Relaxed structures: WMoGe2Si2

In WMoGe2Si2, every Mo atom was replaced by Ti, V or Ta. Each began in the structure of WMoGe2Si2, and the atoms and the lattice relaxed within its symmetry.

WVGe2Si2 (P4mm), relaxed in PBEsol (VASP):
{"group": "P4mm", "cell": {"a": 3.216, "c": 7.982}, "sites": [["Ge", "1a", 0, 0, 0.3288], ["Ge", "1b", 0.5, 0.5, 0.8406], ["Si", "1a", 0, 0, 0.6667], ["Si", "1b", 0.5, 0.5, 0.1576], ["V", "1a", 0, 0, 0.0029], ["W", "1b", 0.5, 0.5, 0.5034]]}
